Relaxed structures: CuMnBr6

One point defect at a time was put into CuMnBr6: Br vacancy (site 2 of 2); Br interstitial. The perfect cell has 24 atoms. Its lattice was held, and the atoms relaxed.

A neutral Br vacancy (site 2 of 2) in CuMnBr6 (C2/m), 24-atom cell, spin-polarized, relaxed in rVV10:
23
Lattice="2.2589 -5.4839 6.3514 2.2589 5.4839 6.3514 -7.2245 0 5.5936" pbc="T T T"
Mn -0.536 -0.14 3.208
Br -1.625 1.733 4.333
Br -5.071 -0.022 4.354
Br 1.453 3.632 4.377
Br -1.741 -1.846 4.585
Br 1.401 0.043 4.64
Br 1.517 -3.791 4.662
Cu -0.91 -0.011 6.088
Cu 2.193 5.376 6.255
Br -3.209 0.017 7.522
Br -0.179 1.723 7.778
Br -0.154 -1.713 7.86
Mn -1.374 0.011 9.149
Br -2.517 -1.727 10.476
Br -2.521 1.77 10.453
Br 0.451 0.022 10.838
Cu -1.744 0.047 12.206
Br -4.017 0.042 13.478
Br -4.203 3.891 13.631
Br -0.993 -1.713 13.938
Br 2.442 0.193 13.995
Br -1.038 1.744 14.011
Mn -2.282 -0.052 15.221

A neutral Br interstitial in CuMnBr6 (C2/m), 24-atom cell, spin-polarized, relaxed in rVV10:
25
Lattice="2.2589 -5.4839 6.3514 2.2589 5.4839 6.3514 -7.2245 0 5.5936" pbc="T T T"
Mn -0.321 0.021 3.007
Br -4.902 0.167 4.237
Br -1.548 -1.712 4.291
Br -1.548 1.744 4.257
Br 1.501 -3.654 4.653
Br 1.506 0.062 4.665
Br 1.53 3.78 4.765
Cu -7.147 0.05 5.618
Cu -0.807 0.018 5.957
Br -3.222 0.136 7.321
Br -0.301 -1.808 7.624
Br -0.116 1.789 7.608
Br -3.499 3.505 8.034
Mn -1.374 0.045 8.862
Br -2.603 -1.576 10.237
Br 0.787 0.106 10.229
Br -2.215 1.855 10.376
Cu -2.315 0.234 12.09
Br -0.037 -1.059 12.333
Br -4.18 -3.692 13.629
Br -4.095 -0.134 13.617
Br -4.126 3.749 13.657
Br -1.205 1.723 13.948
Br 2.349 0.056 14.115
Mn -2.296 0.08 15.391
